Magnetic moments of Fe2HfSi2 (Pbcm)

The starting structure is Materials Project mp-504741.

Method
VASP relaxed the atoms and the lattice in PBE, with PBE PAW potentials (Si, Fe_pv, Hf_pv), a 520 eV cutoff, Gaussian smearing of 0.1 eV and 4×4×5 k-points along the computed cell's own vectors. The spins are collinear and spin–orbit coupling is left out, so no moment has an orbital part. An atom's moment is the part within a sphere round it, so the atoms' moments needn't add up to the cell's. In a test, such moments on V to Ni lay typically 0.2 to 0.4 μB from measured ordered moments. In a test, a search of spin orders like the one below ended with antiparallel spins for three in four known antiferromagnets, and with parallel ones for seven in eight ferromagnets.

Computing times, on virtual CPUs of a shared server
Method | k-points | Work | Runs | Total CPU time
PBE (VASP) | 4×4×5 | 1 cell of 20 atoms, relaxed | 7 | 4.6 h
A total includes any relaxation, mostly from another method's geometry, and further runs for band edges, spin states, other properties or references, whose cells and meshes can differ.

The PBE formation energy is against the pure elements, each relaxed by the same method, and has no fitted corrections. In a test on known compounds, such values lay typically 0.05 eV per atom from measured enthalpies, and over 0.18 in one case of ten. It doesn't show whether the crystal is stable against other compounds.

Structure
The crystal is orthorhombic (Pbcm). Its 20-atom cell in JSON:
{"lattice_angstrom": [[7.4311, 0.0, 0.0], [0.0, 7.0191, 0.0], [0.0, 0.0, 5.0304]], "species": ["Si", "Si", "Si", "Si", "Si", "Si", "Si", "Si", "Fe", "Fe", "Fe", "Fe", "Fe", "Fe", "Fe", "Fe", "Hf", "Hf", "Hf", "Hf"], "fractional": [[0.5857, 0.5508, 0.75], [0.4143, 0.4492, 0.25], [0.4143, 0.0508, 0.75], [0.5857, 0.9492, 0.25], [0.0561, 0.75, 0.0], [0.9439, 0.25, 0.5], [0.9439, 0.25, 0.0], [0.0561, 0.75, 0.5], [0.8907, 0.5168, 0.75], [0.1093, 0.4832, 0.25], [0.1093, 0.0168, 0.75], [0.8907, 0.9832, 0.25], [0.3888, 0.75, 0.0], [0.6112, 0.25, 0.5], [0.6112, 0.25, 0.0], [0.3888, 0.75, 0.5], [0.7519, 0.9076, 0.75], [0.2481, 0.0924, 0.25], [0.2481, 0.4076, 0.75], [0.7519, 0.5924, 0.25]]}

Spin moments in μB, in the same order of atoms:
PBE: 0.01 −0.01 −0.01 0.01 0.00 0.00 0.00 0.00 −0.19 0.19 0.19 −0.19 1.39 −1.39 −1.39 1.39 0.03 −0.03 −0.03 0.03

Results
Net spin moment of the 20-atom cell: PBE gives 0.00 μB
Formation energy: PBE gives −0.668 eV/atom
Volume: PBE gives 13.12 Å³ per atom

In PBE the state given has antiparallel spins that cancel, and no gap or one of under 0.1 eV. Its spins started with sizes of 3 μB on some of the Fe. The crystal was first relaxed from a start with parallel spins, and two other patterns of signs were then tried at that geometry. The lower lay 22 meV per atom of Fe below the first state, so it was relaxed in its turn and is the one given. The first had parallel spins, with a net moment of 4.59 μB for this cell. An order that wasn't tried may lie lower. The relaxation kept the symmetry of the atoms and their starting spins. Any distortions of under 0.02 Å were then averaged out.

Experiment
The measured lattice constant c is 5.057 Å (quoted by Shcherba et al., 2019), while PBE gives 5.030 Å. The measured lattice constant b is 7.054 Å (quoted by Shcherba et al., 2019), while PBE gives 7.019 Å. The measured lattice constant a is 7.445 Å (quoted by Shcherba et al., 2019), while PBE gives 7.431 Å.